Relaxed structures: Ge3N4

The amount of Cl in Ge3N4 was varied, by putting it in place of one N atom in cells of 28 and 14 atoms. In each cell the atoms and the lattice relaxed.

Cl substituting for N in Ge3N4 (Fd-3m), 6.25% Cl, relaxed in r2SCAN (VASP):
28
Lattice="0 4.2088 -4.2088 -0.0385 4.1609 4.1609 8.42 -0.0387 -0.0387" pbc="T T T"
N 0.985 3.248 -3.216
Ge 7.437 3.15 -2.999
Ge 7.437 1.21 -1.059
Ge 5.113 3.081 -1.127
N 7.384 3.134 -1.075
Ge 3.124 5.233 -1.053
N 1.13 5.381 -1.091
N 0.985 0.992 -0.961
N 3.14 3.175 -1.034
N 5.092 5.055 -1.003
Ge 4.396 0.107 0.107
Ge 0.061 4.274 0.065
N 5.092 3.206 0.847
N 7.486 0.852 0.852
N 3.185 5.152 0.943
Ge 3.124 3.156 1.024
Ge 5.292 5.176 0.967
Ge 1.039 1.109 1.109
N 7.337 5.309 1.1
N 5.376 7.121 1.064
N 2.968 1.152 1.152
N 1.13 3.117 1.173
Ge 5.706 1.518 1.518
Ge 2.064 6.238 2.029
Cl 7.218 2.915 2.915
N 5.376 5.273 2.913
N 3.187 3.108 3.108
Ge 1.306 3.216 3.216

Cl substituting for N in Ge3N4 (Fd-3m), 6.25% Cl, relaxed in PBEsol (Quantum ESPRESSO):
28
Lattice="0 4.2079 -4.2079 -0.0288 4.1665 4.1665 8.4223 -0.029 -0.029" pbc="T T T"
N 0.988 3.249 -3.213
Ge 7.441 3.161 -2.992
Ge 5.129 3.096 -1.112
N 7.373 3.144 -1.064
N 1.137 5.381 -1.09
N 0.988 0.995 -0.959
Ge 7.441 1.216 -1.047
N 3.15 3.183 -1.025
N 5.105 5.07 -0.99
Ge 3.132 5.234 -1.046
Ge 4.368 0.095 0.095
Ge 0.064 4.275 0.067
N 7.492 0.868 0.868
N 5.105 3.218 0.862
Ge 3.132 3.162 1.026
N 3.197 5.162 0.955
Ge 5.297 5.192 0.984
Ge 1.047 1.108 1.108
N 2.991 1.147 1.147
N 7.342 5.323 1.115
N 5.379 7.151 1.077
N 1.137 3.118 1.173
Ge 5.717 1.528 1.528
Ge 2.076 6.248 2.04
Cl 7.228 2.927 2.927
N 5.379 5.285 2.943
N 3.189 3.104 3.104
Ge 1.302 3.216 3.216

Cl substituting for N in Ge3N4 (Fd-3m), 12.5% Cl, relaxed in r2SCAN (VASP):
14
Lattice="4.2335 -0.0791 4.2335 4.2335 4.2335 -0.0791 -4.3125 4.3125 0" pbc="T T T"
Ge 0.188 4.5 0.188
N 3.279 5.158 0.846
N 0.846 7.591 0.846
Ge 1.092 1.092 1.092
N 1.184 3.067 1.184
Ge 3.226 3.226 1.212
N -1.246 5.497 1.184
Ge 1.55 5.863 1.55
Cl 2.924 7.237 2.924
N 5.418 5.418 2.988
Ge 3.226 1.212 3.226
Ge 1.212 3.226 3.226
N 3.199 3.199 3.199
N 0.846 5.158 3.279

Cl substituting for N in Ge3N4 (Fd-3m), 12.5% Cl, relaxed in PBEsol (Quantum ESPRESSO):
14
Lattice="4.2391 -0.0716 4.2391 4.2391 4.2391 -0.0716 -4.3107 4.3107 0" pbc="T T T"
Ge 0.179 4.489 0.179
N 3.288 5.169 0.858
N 0.858 7.599 0.858
Ge 1.096 1.096 1.096
N 1.189 3.076 1.189
Ge 3.233 3.233 1.214
N -1.235 5.5 1.189
Ge 1.552 5.863 1.552
Cl 2.937 7.248 2.937
N 5.428 5.428 3.005
Ge 3.233 1.214 3.233
Ge 1.214 3.233 3.233
N 3.205 3.205 3.205
N 0.858 5.169 3.288
